Relaxed structures: PdPtGe

The amount of Zn in PdPtGe was varied, by putting it in place of one Pd atom (site 1 of 3) in cells of 27 and 18 atoms. In each cell the atoms and the lattice relaxed.

PdPtGe (Pm), relaxed in r2SCAN (VASP):
{"group": "Pm", "cell": {"a": 6.588, "b": 3.628, "c": 6.621, "beta": 119.33}, "sites": [["Ge", "1a", 0.3407, 0, 0.6674], ["Ge", "1a", 0.6667, 0, 0.3365], ["Ge", "1b", 0.0044, 0.5, 0.9991], ["Pd", "1a", 0.7364, 0, 0.004], ["Pd", "1b", 0.3961, 0.5, 0.9969], ["Pd", "1b", 0.9832, 0.5, 0.3821], ["Pt", "1a", 0.0028, 0, 0.7287], ["Pt", "1a", 0.2668, 0, 0.267], ["Pt", "1b", 0.6029, 0.5, 0.6183]]}

Zn substituting for Pd (site 1 of 3) in PdPtGe (Pm), 11.1% Zn, relaxed in PBEsol (VASP):
27
Lattice="6.6845 3.4539 -0.0139 3.3506 -3.4463 -5.8725 -3.3258 3.4467 -5.8591" pbc="T T T"
Pt 0.966 0.059 -10.146
Ge 3.337 3.521 -9.663
Pd 5.383 1.723 -9.407
Pt 1.965 -1.741 -8.069
Pt 2.13 1.737 -8.1
Ge 0.129 3.362 -7.932
Ge 0.065 0.047 -7.824
Pt 4.346 -0.145 -7.375
Pt 4.336 3.505 -7.431
Ge 3.133 -1.83 -5.868
Zn 5.887 -1.803 -5.862
Pd 1.513 0.061 -5.851
Ge 3.395 1.746 -5.895
Pd 5.993 1.714 -5.895
Pd -0.686 1.817 -5.867
Ge 3.384 5.25 -5.893
Pd 8.003 -0.211 -5.836
Pd 1.448 3.616 -5.844
Pt 4.284 -0.105 -4.401
Pt 4.293 3.499 -4.359
Ge 0.013 0.037 -3.906
Ge 0.058 3.342 -3.786
Pd 1.967 -1.733 -3.656
Pd 2.105 1.758 -3.671
Pt 5.358 1.753 -2.297
Ge 3.379 3.48 -2.07
Pt 1.016 0.093 -1.633

Zn substituting for Pd (site 1 of 3) in PdPtGe (Pm), 11.1% Zn, relaxed in r2SCAN (VASP):
27
Lattice="6.6305 3.5635 -0.0032 3.3176 -3.5624 -5.8544 -3.3106 3.5605 -5.8496" pbc="T T T"
Pt 0.924 0.062 -10.157
Ge 3.347 -0.103 -9.619
Ge 3.292 3.616 -9.625
Pd 5.331 1.756 -9.35
Pt 2.062 1.797 -8.076
Pt 1.892 -1.801 -8.042
Ge 0.12 3.488 -7.911
Ge 0.066 0.048 -7.816
Pt 4.289 3.596 -7.396
Pt 4.295 -0.152 -7.346
Pd 5.977 1.748 -5.899
Ge 3.377 1.794 -5.885
Pd -0.659 1.867 -5.864
Ge 3.383 5.398 -5.879
Ge 3.094 -1.874 -5.848
Zn 5.837 -1.838 -5.829
Pd 7.97 -0.251 -5.798
Pd 1.521 0.061 -5.833
Pd 1.423 3.77 -5.82
Pt 4.231 -0.096 -4.389
Pt 4.256 3.589 -4.362
Ge 0.015 0.05 -3.88
Pd 2.039 1.828 -3.673
Pd 1.894 -1.782 -3.644
Pt 5.317 1.802 -2.296
Ge 3.367 3.564 -2.063
Pt 1.004 0.113 -1.597

Zn substituting for Pd (site 1 of 3) in PdPtGe (Pm), 16.7% Zn, relaxed in PBEsol (VASP):
18
Lattice="-3.3865 0 -5.9115 0 6.687 0 6.8148 -3.3435 -0.0235" pbc="T T T"
Pd 1.353 0.174 -5.888
Pd 1.353 3.169 -5.888
Pd -0.716 5.015 -5.909
Pt -2.394 0.088 -4.403
Pt -2.394 3.255 -4.403
Ge 0.028 -0.045 -3.81
Ge 0.028 3.389 -3.81
Pd 2.046 -1.672 -3.713
Pd 2.205 1.672 -3.642
Pt 5.515 1.672 -2.286
Pt 5.509 -1.672 -2.238
Ge 3.498 -0.046 -2.111
Ge 3.498 3.389 -2.111
Pt 1.079 0.081 -1.566
Pt 1.079 3.262 -1.566
Ge 6.575 -1.672 -0.031
Zn 2.568 1.672 -0.01
Ge 0.025 5.015 -0.029

Zn substituting for Pd (site 1 of 3) in PdPtGe (Pm), 16.7% Zn, relaxed in r2SCAN (VASP):
18
Lattice="-3.3593 0 -5.8982 0 6.8928 0 6.7722 -3.4464 -0.0304" pbc="T T T"
Pd 1.36 0.203 -5.871
Zn -0.807 1.723 -5.896
Pd 1.36 3.243 -5.871
Pt -2.387 0.085 -4.414
Pt -2.387 3.361 -4.414
Ge 0.023 -0.045 -3.792
Ge 0.023 3.492 -3.792
Pd 2.01 -1.723 -3.709
Pd 2.2 1.723 -3.618
Pt -1.283 5.17 -2.272
Pt 5.434 -1.723 -2.231
Ge 3.489 -0.033 -2.117
Ge 3.489 3.479 -2.117
Pt 1.075 0.095 -1.556
Pt 1.075 3.352 -1.556
Ge 6.529 -1.723 -0.035
Ge 0.055 5.17 -0.044
Pd 2.683 5.17 -0.021
